Relaxed structures: K2CdSnS4

Films of K2CdSnS4 with (100) faces were cut to different thicknesses. Each has the bulk's composition, and bare surfaces. The in-plane lattice was held at the bulk's, and all atoms relaxed.

K2CdSnS4 (I-4), relaxed in HSE06:
{"group": "I-4", "cell": {"a": 7.236, "c": 9.042}, "sites": [["Cd", "2b", 0, 0, 0.5], ["K", "2a", 0, 0, 0], ["K", "2d", 0, 0.5, 0.75], ["S", "8g", 0.1708, 0.729, 0.3843], ["Sn", "2c", 0, 0.5, 0.25]]}

K2CdSnS4 (I-4), relaxed in PBEsol:
{"group": "I-4", "cell": {"a": 7.247, "c": 8.583}, "sites": [["Cd", "2b", 0, 0, 0.5], ["K", "2a", 0, 0, 0], ["K", "2d", 0, 0.5, 0.75], ["S", "8g", 0.1736, 0.7296, 0.3897], ["Sn", "2c", 0, 0.5, 0.25]]}

The (100) surface of K2CdSnS4 (I-4), 7.2 Å film, relaxed in HSE06:
16
Lattice="7.2357 0 0 0 9.0427 0 0 0 19.951" pbc="T T F"
S 1.224 0.731 6.98
S 6.422 4.161 7.036
K 6.753 7.177 8.001
Sn 7.041 2.255 8.195
K 3.499 4.297 8.174
Cd 2.907 0.411 8.761
S 5.297 0.929 9.312
S 2.312 7.166 9.833
S 1.306 2.645 10.118
S 5.556 5.45 10.639
Cd 0.711 4.933 11.19
Sn 3.812 6.776 11.757
K 0.119 8.818 11.777
K 4.1 2.656 11.95
S 4.432 8.682 12.915
S 2.394 5.253 12.971

The (100) surface of K2CdSnS4 (I-4), 7.2 Å film, relaxed in PBEsol:
16
Lattice="7.2472 0 0 0 8.5828 0 0 0 19.951" pbc="T T F"
S 1.234 0.663 6.933
S 6.334 3.994 6.953
K 6.756 6.82 8.042
Sn 7.006 2.137 8.159
K 3.493 4.091 8.173
Cd 2.853 0.448 8.779
S 5.261 0.836 9.329
S 2.306 6.76 9.879
S 1.318 2.469 10.072
S 5.61 5.127 10.622
Cd 0.77 4.739 11.172
Sn 3.865 6.428 11.792
K 0.131 8.382 11.778
K 4.114 2.528 11.909
S 2.389 4.954 13.018
S 4.537 8.285 12.998

The (100) surface of K2CdSnS4 (I-4), 7.2 Å film, relaxed in r2SCAN:
16
Lattice="7.3024 0 0 0 8.656 0 0 0 19.951" pbc="T T F"
S 1.266 0.683 6.917
S 6.451 4.024 6.958
K 6.816 6.889 8.023
Sn 7.1 2.152 8.15
K 3.541 4.104 8.133
Cd 2.898 0.432 8.77
S 5.326 0.871 9.294
S 2.316 6.812 9.871
S 1.335 2.484 10.08
S 5.628 5.199 10.657
Cd 0.753 4.76 11.181
Sn 3.853 6.48 11.801
K 0.11 8.432 11.818
K 4.137 2.561 11.928
S 2.385 5.011 13.034
S 4.502 8.352 12.993

The (100) surface of K2CdSnS4 (I-4), 10.9 Å film, relaxed in HSE06:
24
Lattice="7.2357 0 0 0 9.0427 0 0 0 23.5747" pbc="T T F"
S 6.216 4.188 6.914
S 1.044 0.738 6.988
K 3.268 4.367 7.971
Sn 6.852 2.32 8.127
K 6.7 7.11 8.256
Cd 2.755 0.609 8.756
S 5.155 0.989 9.301
S 1.156 2.838 9.969
S 2.179 7.613 10.175
S 5.185 5.244 10.511
K 0 0.325 11.787
K 3.618 2.636 11.787
Cd 0 4.353 11.787
Sn 3.618 6.557 11.787
S 2.05 5.244 13.063
S 5.057 7.613 13.399
S 6.08 2.838 13.605
S 2.081 0.989 14.274
Cd 4.481 0.609 14.819
K 0.535 7.11 15.319
Sn 0.383 2.32 15.448
K 3.968 4.367 15.603
S 6.192 0.738 16.586
S 1.019 4.188 16.661

The (100) surface of K2CdSnS4 (I-4), 10.9 Å film, relaxed in PBEsol:
24
Lattice="7.2472 0 0 0 8.5828 0 0 0 23.5747" pbc="T T F"
S 6.125 4.036 6.877
S 1.068 0.695 6.959
K 3.239 4.264 8.004
Sn 6.83 2.217 8.127
K 6.718 6.757 8.273
Cd 2.735 0.622 8.757
S 5.142 0.868 9.314
S 1.173 2.721 9.952
S 2.15 7.18 10.157
S 5.207 4.909 10.477
K 0 0.278 11.787
K 3.624 2.378 11.787
Cd 0 4.156 11.787
Sn 3.624 6.186 11.787
S 2.041 4.909 13.097
S 5.097 7.18 13.418
S 6.074 2.721 13.623
S 2.105 0.868 14.26
Cd 4.512 0.622 14.818
K 0.529 6.757 15.302
Sn 0.417 2.217 15.448
K 4.008 4.264 15.571
S 6.179 0.695 16.615
S 1.122 4.036 16.697

The (100) surface of K2CdSnS4 (I-4), 10.9 Å film, relaxed in r2SCAN:
24
Lattice="7.3024 0 0 0 8.656 0 0 0 23.5747" pbc="T T F"
S 6.216 4.043 6.841
S 1.097 0.704 6.927
K 3.276 4.302 7.947
Sn 6.918 2.228 8.096
K 6.795 6.801 8.247
Cd 2.793 0.617 8.715
S 5.216 0.885 9.274
S 1.184 2.755 9.933
S 2.186 7.262 10.166
S 5.23 4.965 10.483
K 0 0.288 11.787
K 3.651 2.38 11.787
Cd 0 4.2 11.787
Sn 3.651 6.242 11.787
S 2.072 4.965 13.092
S 5.116 7.262 13.409
S 6.119 2.755 13.642
S 2.086 0.885 14.301
Cd 4.51 0.617 14.86
K 0.507 6.801 15.328
Sn 0.384 2.228 15.479
K 4.026 4.302 15.628
S 6.206 0.704 16.647
S 1.087 4.043 16.733

The (100) surface of K2CdSnS4 (I-4), 14.5 Å film, relaxed in HSE06:
32
Lattice="7.2357 0 0 0 9.0427 0 0 0 27.1984" pbc="T T F"
S 1.071 0.812 7.025
S 6.248 4.228 7.025
K 6.702 7.167 8.099
Sn 6.907 2.367 8.227
K 3.346 4.444 8.267
Cd 2.815 0.582 8.747
S 5.172 1.048 9.36
S 2.292 7.402 9.895
S 1.198 2.739 10.129
S 5.386 5.432 10.61
K 0.033 9.01 11.505
Sn 3.663 6.667 11.746
Cd 0.147 4.375 11.821
K 3.795 2.427 12.145
S 2.141 5.37 13.068
S 4.71 8.272 13.179
S 6.143 3.751 14.019
S 1.477 0.848 14.13
K 7.059 6.949 15.053
Cd 3.471 8.897 15.377
Sn 7.19 2.146 15.452
K 3.585 4.488 15.694
S 5.467 0.911 16.588
S 2.419 7.261 17.069
S 1.326 2.88 17.303
S 5.681 5.569 17.838
Cd 0.803 5.103 18.452
K 0.272 8.965 18.932
Sn 3.947 6.888 18.972
K 4.151 2.646 19.099
S 2.546 5.333 20.173
S 4.606 8.749 20.174

The (100) surface of K2CdSnS4 (I-4), 14.5 Å film, relaxed in PBEsol:
32
Lattice="7.2472 0 0 0 8.5828 0 0 0 27.1984" pbc="T T F"
S 1.132 0.794 6.995
S 6.18 4.074 6.967
K 6.717 6.853 8.104
Sn 6.901 2.268 8.219
K 3.349 4.224 8.247
Cd 2.788 0.578 8.794
S 5.17 0.94 9.37
S 2.27 6.955 9.905
S 1.222 2.598 10.117
S 5.432 5.12 10.59
K 0.019 8.473 11.494
Cd 0.177 4.164 11.839
Sn 3.692 6.32 11.765
K 3.816 2.315 12.105
S 2.158 5.06 13.125
S 4.745 7.926 13.204
S 6.126 3.635 13.994
S 1.466 0.768 14.073
K 7.055 6.607 15.093
Sn 7.179 2.029 15.433
Cd 3.447 8.456 15.36
K 3.605 4.182 15.704
S 5.439 0.829 16.608
S 2.402 6.889 17.081
S 1.354 2.663 17.293
S 5.701 5.231 17.829
Cd 0.836 4.87 18.405
Sn 3.97 6.56 18.979
K 0.275 8.515 18.952
K 4.154 2.562 19.095
S 2.492 5.085 20.203
S 4.691 8.365 20.231

The (100) surface of K2CdSnS4 (I-4), 14.5 Å film, relaxed in r2SCAN:
32
Lattice="7.3024 0 0 0 8.656 0 0 0 27.1984" pbc="T T F"
S 6.277 4.092 6.922
S 1.147 0.801 6.95
K 6.777 6.906 8.066
Sn 6.983 2.284 8.174
K 3.387 4.259 8.179
Cd 2.83 0.579 8.744
S 5.23 0.972 9.312
S 2.298 7.024 9.889
S 1.233 2.626 10.084
S 5.458 5.17 10.59
K 0.011 8.545 11.477
Sn 3.713 6.372 11.746
Cd 0.178 4.197 11.831
K 3.845 2.335 12.089
S 2.184 5.114 13.112
S 4.769 7.971 13.187
S 6.185 3.643 14.012
S 1.467 0.786 14.087
K 7.109 6.663 15.109
Cd 3.473 8.525 15.367
Sn 7.241 2.044 15.452
K 3.64 4.217 15.721
S 5.496 0.842 16.609
S 2.418 6.954 17.114
S 1.354 2.696 17.31
S 5.723 5.3 17.887
Cd 0.821 4.907 18.455
Sn 3.971 6.612 19.025
K 0.264 8.587 19.019
K 4.177 2.578 19.132
S 2.504 5.129 20.248
S 4.676 8.42 20.276

The (100) surface of K2CdSnS4 (I-4), 18.1 Å film, relaxed in HSE06:
40
Lattice="7.2357 0 0 0 9.0427 0 0 0 30.8221" pbc="T T F"
S 1.138 0.814 6.986
S 6.292 4.246 6.996
Sn 6.959 2.37 8.171
K 3.366 4.505 8.166
K 6.771 7.194 8.162
Cd 2.861 0.612 8.733
S 5.248 1.022 9.312
S 1.265 2.813 10.041
S 2.284 7.541 10.043
S 5.347 5.433 10.556
K 0.068 0.172 11.675
Cd 0.182 4.458 11.716
Sn 3.701 6.669 11.801
K 3.802 2.406 11.959
S 2.138 5.367 13.068
S 4.859 8.106 13.329
S 6.125 3.555 13.756
S 1.701 1.042 14.208
Sn 0 2.231 15.411
K 3.618 3.948 15.411
K 0 6.53 15.411
Cd 3.618 8.887 15.411
S 5.534 1.042 16.614
S 1.111 3.555 17.066
S 2.376 8.106 17.493
S 5.098 5.367 17.754
K 3.433 2.406 18.863
Sn 3.535 6.669 19.021
K 7.167 0.172 19.147
Cd 7.054 4.458 19.106
S 1.889 5.433 20.266
S 5.971 2.813 20.781
S 4.952 7.541 20.779
S 1.988 1.022 21.51
Cd 4.374 0.612 22.089
Sn 0.277 2.37 22.651
K 3.869 4.505 22.656
K 0.465 7.194 22.66
S 6.098 0.814 23.836
S 0.944 4.246 23.826

The (100) surface of K2CdSnS4 (I-4), 18.1 Å film, relaxed in PBEsol:
40
Lattice="7.2472 0 0 0 8.5828 0 0 0 30.8221" pbc="T T F"
S 6.221 4.09 6.948
S 1.187 0.78 6.968
Sn 6.953 2.27 8.173
K 3.369 4.338 8.18
K 6.806 6.851 8.177
Cd 2.847 0.616 8.768
S 5.248 0.915 9.334
S 1.3 2.684 10.031
S 2.276 7.084 10.034
S 5.408 5.11 10.543
K 0.087 0.13 11.651
Cd 0.229 4.253 11.745
Sn 3.742 6.314 11.811
K 3.836 2.251 11.956
S 2.174 5.055 13.13
S 4.888 7.797 13.317
S 6.123 3.446 13.754
S 1.695 0.918 14.188
Sn 0 2.121 15.411
K 3.624 3.587 15.411
K 0 6.302 15.411
Cd 3.624 8.383 15.411
S 5.552 0.918 16.634
S 1.124 3.446 17.068
S 2.359 7.797 17.505
S 5.073 5.055 17.692
K 3.411 2.251 18.867
Sn 3.505 6.314 19.011
Cd 7.018 4.253 19.077
K 7.16 0.13 19.171
S 1.839 5.11 20.279
S 5.948 2.684 20.791
S 4.971 7.084 20.788
S 2 0.915 21.488
Cd 4.4 0.616 22.054
Sn 0.294 2.27 22.649
K 3.878 4.338 22.642
K 0.441 6.851 22.645
S 6.06 0.78 23.854
S 1.026 4.09 23.874

The (100) surface of K2CdSnS4 (I-4), 18.1 Å film, relaxed in r2SCAN:
40
Lattice="7.3024 0 0 0 8.656 0 0 0 30.8221" pbc="T T F"
S 1.206 0.793 6.909
S 6.321 4.113 6.882
Sn 7.037 2.292 8.112
K 3.412 4.37 8.091
K 6.869 6.907 8.129
Cd 2.893 0.622 8.703
S 5.309 0.956 9.264
S 1.309 2.725 9.983
S 2.298 7.17 10.013
S 5.424 5.162 10.524
K 0.071 0.154 11.628
Cd 0.22 4.296 11.721
Sn 3.756 6.368 11.78
K 3.849 2.261 11.931
S 2.195 5.11 13.104
S 4.913 7.836 13.289
S 6.18 3.431 13.746
S 1.696 0.912 14.196
Sn 0 2.118 15.411
K 3.651 3.616 15.411
K 0 6.361 15.411
Cd 3.651 8.428 15.411
S 5.606 0.912 16.626
S 1.122 3.431 17.076
S 2.389 7.836 17.533
S 5.108 5.11 17.718
K 3.453 2.261 18.891
Sn 3.546 6.368 19.043
Cd 7.083 4.296 19.101
K 7.232 0.154 19.194
S 1.878 5.162 20.298
S 5.993 2.725 20.839
S 5.004 7.17 20.809
S 1.993 0.956 21.558
Cd 4.41 0.622 22.119
Sn 0.265 2.292 22.71
K 3.891 4.37 22.731
K 0.433 6.907 22.693
S 6.096 0.793 23.913
S 0.982 4.113 23.94
